Relaxed structures: Pt2NiGe4

Films of Pt2NiGe4 with (11-20) faces were cut to different thicknesses. Each has the bulk's composition, and bare surfaces. Indices refer to the conventional cell of the ordered crystal (R-3m). The in-plane lattice was held at the bulk's, and all atoms relaxed.

Pt2NiGe4 (R-3m), relaxed in PBEsol:
{"group": "R-3m", "cell": {"a": 3.911, "c": 26.064}, "sites": [["Ge", "6c", 0, 0, 0.1986], ["Ge", "6c", 0, 0, 0.3737], ["Ni", "3a", 0, 0, 0], ["Pt", "6c", 0, 0, 0.0964]]}

The (11-20) surface of Pt2NiGe4 (R-3m), 3.9 Å film, relaxed in r2SCAN (doubtful: the cells may differ in a second way, such as a distortion that only some of them made, so their differences needn't come from the stated change):
14
Lattice="9.0155 0.0049 0 -1.708 6.5714 0 0 0 14.9556" pbc="T T F"
Ge 3.378 1.981 6.198
Ge 3.929 4.595 6.198
Ge 7.437 1.41 6.448
Ge -0.129 5.166 6.448
Pt 5.612 2.894 7.076
Pt 1.696 3.683 7.076
Ni 0 0 7.333
Ni -0.854 3.286 7.623
Pt 2.55 0.397 7.88
Pt 4.758 6.179 7.88
Ge 0.725 1.881 8.508
Ge 6.583 4.696 8.508
Ge 4.783 1.309 8.758
Ge 2.524 5.267 8.758

The (11-20) surface of Pt2NiGe4 (R-3m), 3.9 Å film, relaxed in PBEsol (doubtful: the cells may differ in a second way, such as a distortion that only some of them made, so their differences needn't come from the stated change):
14
Lattice="8.9768 0.0001 0 -1.7041 6.5565 0 0 0 14.9556" pbc="T T F"
Ge 3.365 1.968 6.211
Ge 3.907 4.589 6.211
Ge 7.407 1.414 6.438
Ge -0.134 5.142 6.438
Pt 5.591 2.903 7.075
Pt 1.681 3.654 7.075
Ni 0 0 7.321
Ni -0.852 3.278 7.634
Pt 2.533 0.375 7.881
Pt 4.739 6.181 7.881
Ge 0.718 1.864 8.518
Ge 6.555 4.693 8.518
Ge 4.759 1.311 8.744
Ge 2.513 5.246 8.744

The (11-20) surface of Pt2NiGe4 (R-3m), 5.9 Å film, relaxed in r2SCAN:
21
Lattice="9.0155 0.0049 0 -1.708 6.5714 0 0 0 16.9113" pbc="T T F"
Ge 3.236 1.958 6.264
Ge 4.072 4.619 6.264
Pt 5.657 2.745 6.61
Pt 1.65 3.831 6.61
Ge 7.581 1.043 6.788
Ge -0.273 5.533 6.788
Ni -0.854 3.286 6.92
Ni 0 0 8.456
Pt 2.526 0.555 8.456
Ge 4.878 1.39 8.456
Ge 0.699 2.369 8.456
Ge 6.608 4.207 8.456
Ge 2.43 5.186 8.456
Pt 4.782 6.022 8.456
Ni -0.854 3.286 9.991
Ge 7.581 1.043 10.123
Ge -0.273 5.533 10.123
Pt 5.657 2.745 10.301
Pt 1.65 3.831 10.301
Ge 3.236 1.958 10.647
Ge 4.072 4.619 10.647

The (11-20) surface of Pt2NiGe4 (R-3m), 5.9 Å film, relaxed in PBEsol:
21
Lattice="8.9768 0.0001 0 -1.7041 6.5565 0 0 0 16.9113" pbc="T T F"
Ge 3.212 1.945 6.279
Ge 4.06 4.611 6.279
Pt 5.636 2.731 6.599
Pt 1.637 3.825 6.599
Ge 7.545 1.032 6.787
Ge -0.273 5.525 6.787
Ni -0.852 3.278 6.946
Ni 0 0 8.456
Pt 2.515 0.57 8.456
Ge 4.877 1.382 8.456
Ge 0.713 2.369 8.456
Ge 6.559 4.188 8.456
Ge 2.395 5.175 8.456
Pt 4.757 5.987 8.456
Ni -0.852 3.278 9.966
Ge 7.545 1.032 10.124
Ge -0.273 5.525 10.124
Pt 5.636 2.731 10.312
Pt 1.637 3.825 10.312
Ge 3.212 1.945 10.632
Ge 4.06 4.611 10.632

The (11-20) surface of Pt2NiGe4 (R-3m), 7.8 Å film, relaxed in r2SCAN:
28
Lattice="9.0155 0.0049 0 -1.708 6.5714 0 0 0 18.8669" pbc="T T F"
Ge 3.281 1.963 6.237
Ge 4.026 4.613 6.237
Pt 5.671 2.807 6.641
Pt 1.636 3.769 6.641
Ge 7.622 1.052 6.789
Ge -0.314 5.524 6.789
Ni -0.854 3.286 6.887
Pt 2.497 0.575 8.361
Ge 4.957 1.381 8.44
Ge 2.35 5.195 8.44
Pt 4.811 6.001 8.361
Ni 0 0 8.548
Ge 0.615 2.39 8.495
Ge 6.693 4.186 8.495
Ni -0.854 3.286 10.319
Ge 7.547 0.9 10.372
Ge 3.204 1.91 10.427
Ge 4.103 4.666 10.427
Ge -0.239 5.676 10.372
Pt 5.665 2.716 10.506
Pt 1.643 3.86 10.506
Ni 0 0 11.98
Ge 0.54 2.238 12.078
Ge 6.768 4.338 12.078
Pt 2.49 0.483 12.226
Pt 4.817 6.093 12.226
Ge 4.88 1.327 12.63
Ge 2.427 5.249 12.63

The (11-20) surface of Pt2NiGe4 (R-3m), 7.8 Å film, relaxed in PBEsol:
28
Lattice="8.9768 0.0001 0 -1.7041 6.5565 0 0 0 18.8669" pbc="T T F"
Ge 3.263 1.955 6.253
Ge 4.01 4.602 6.253
Pt 5.652 2.796 6.63
Pt 1.62 3.76 6.63
Ge 7.583 1.042 6.79
Ge -0.311 5.515 6.79
Ni -0.852 3.278 6.889
Pt 2.482 0.591 8.355
Ge 4.953 1.375 8.444
Ge 2.32 5.182 8.444
Pt 4.791 5.966 8.355
Ni 0 0 8.546
Ge 0.61 2.396 8.509
Ge 6.663 4.161 8.509
Ni -0.852 3.278 10.321
Ge 7.515 0.883 10.358
Ge 3.172 1.903 10.423
Ge 4.101 4.653 10.423
Ge -0.242 5.674 10.358
Pt 5.643 2.688 10.512
Pt 1.63 3.869 10.512
Ni 0 0 11.977
Ge 0.541 2.237 12.077
Ge 6.731 4.32 12.077
Pt 2.472 0.482 12.237
Pt 4.8 6.074 12.237
Ge 4.862 1.324 12.614
Ge 2.411 5.233 12.614

The (11-20) surface of Pt2NiGe4 (R-3m), 9.8 Å film, relaxed in r2SCAN (doubtful: the cells may differ in a second way, such as a distortion that only some of them made, so their differences needn't come from the stated change):
35
Lattice="9.0155 0.0049 0 -1.708 6.5714 0 0 0 20.8225" pbc="T T F"
Ge 3.248 1.951 6.211
Ge 4.06 4.625 6.211
Pt 5.67 2.841 6.636
Pt 1.637 3.735 6.636
Ge 7.95 0.943 6.802
Ni -0.854 3.286 6.845
Ge -0.643 5.633 6.802
Pt 2.482 0.537 8.305
Pt 4.825 6.039 8.305
Ge 4.922 1.372 8.368
Ge 2.385 5.204 8.368
Ge 0.577 2.41 8.52
Ge 6.73 4.166 8.52
Ni 0 0 8.874
Ge 7.446 0.88 10.411
Ge 3.113 1.89 10.411
Pt 5.663 2.673 10.411
Ni -0.854 3.286 10.411
Pt 1.645 3.903 10.411
Ge 4.195 4.686 10.411
Ge -0.139 5.696 10.411
Ni 0 0 11.948
Ge 0.577 2.41 12.302
Ge 6.73 4.166 12.302
Pt 2.482 0.537 12.518
Ge 4.922 1.372 12.455
Ge 2.385 5.204 12.455
Pt 4.825 6.039 12.518
Ge 7.95 0.943 14.021
Ni -0.854 3.286 13.977
Ge -0.643 5.633 14.021
Pt 5.67 2.841 14.186
Pt 1.637 3.735 14.186
Ge 3.248 1.951 14.611
Ge 4.06 4.625 14.611

The (11-20) surface of Pt2NiGe4 (R-3m), 9.8 Å film, relaxed in PBEsol (doubtful: the cells may differ in a second way, such as a distortion that only some of them made, so their differences needn't come from the stated change):
35
Lattice="8.9768 0.0001 0 -1.7041 6.5565 0 0 0 20.8225" pbc="T T F"
Ge 3.237 1.955 6.243
Ge 4.035 4.602 6.243
Pt 5.666 2.818 6.63
Pt 1.607 3.739 6.63
Ge 7.847 0.963 6.798
Ge -0.574 5.594 6.798
Ni -0.852 3.278 6.853
Pt 2.467 0.563 8.304
Pt 4.806 5.994 8.304
Ge 4.925 1.362 8.378
Ge 2.348 5.195 8.378
Ge 0.572 2.408 8.531
Ge 6.7 4.149 8.531
Ni 0 0 8.84
Ge 7.432 0.864 10.411
Ge 3.094 1.887 10.411
Pt 5.641 2.657 10.411
Ni -0.852 3.278 10.411
Pt 1.631 3.899 10.411
Ge 4.178 4.669 10.411
Ge -0.16 5.692 10.411
Ni 0 0 11.982
Ge 0.572 2.408 12.291
Ge 6.7 4.149 12.291
Ge 4.925 1.362 12.444
Ge 2.348 5.195 12.444
Pt 2.467 0.563 12.519
Pt 4.806 5.994 12.519
Ge 7.847 0.963 14.025
Ni -0.852 3.278 13.97
Ge -0.574 5.594 14.025
Pt 5.666 2.818 14.193
Pt 1.607 3.739 14.193
Ge 3.237 1.955 14.579
Ge 4.035 4.602 14.579
